Li2Cu2TiS4 (Cm)

This crystal was derived from Cu4TiS4 (I-42m) by making a 2 + 2 superlattice of Cu and Li (110) planes (on the ordered crystal's own axes).

Method
The geometry is from PBE (GPAW, 550 eV cutoff) under symmetry constraints. Single-point runs followed with the hybrid r2SCANh (VASP). Values from the machine-learned potential PET-OMAD-S follow a separate relaxation.

Computing times, on virtual CPUs of a shared server
Method | k-points | One run
PBE (GPAW) | 3×3×3 | 4.2 min on 2 CPUs
r2SCAN (GPAW) | 3×3×3 | 24 min on 8 CPUs
r2SCANh (VASP) | 2×2×2 | not given
PET-OMAD-S | n/a | under 1 s on 1 CPU
One run is the wall time to compute the 18-atom cell from scratch, at fixed geometry with those k-points, plus any analysis of its bands, orbitals and charges, which differs between methods.

The formation energy's elemental references include the S8 molecule.

Structure
data_Li2Cu2TiS4
_symmetry_space_group_name_H-M 'Cm'
_symmetry_Int_Tables_number 8
_cell_length_a 10.737
_cell_length_b 7.945
_cell_length_c 8.008
_cell_angle_alpha 90
_cell_angle_beta 90.56
_cell_angle_gamma 90
loop_
_atom_site_label
_atom_site_fract_x
_atom_site_fract_y
_atom_site_fract_z
S1 0.3672 0.261 0.0095
S2 0.3861 0.2276 0.4948
S3 0.6379 0 0.7188
S4 0.1166 0 0.2432
S5 0.1171 0 0.7857
S6 0.6201 0 0.2412
Ti1 0.9901 0 0.0125
Ti2 0.5126 0 0.4866
Li1 0.0004 0.2615 0.7607
Cu1 0.4973 0.2468 0.2466
Cu2 0.7356 0 0.9853
Li2 0.2278 0 0.5148
Cu3 0.2514 0 0.0143
Li3 0.789 0 0.4744

Stability
At 0 K, PBE finds no imaginary vibration at the zone centre.

Properties
Property | Method and value
Band gap (eV) | PBE gives 1.52, r2SCANh gives 2.44
Formation energy (eV/atom) | PBE gives −0.977, PET-OMAD-S gives −0.987
Volume per atom (Å³) | PBE gives 18.97, PET-OMAD-S gives 17.90
Bulk modulus (GPa) | PBE gives 45, PET-OMAD-S gives 50

In PBE the gap is nearly direct in this ordered cell; the valence edge is mainly Cu d and S p; the conduction edge is mainly Ti d.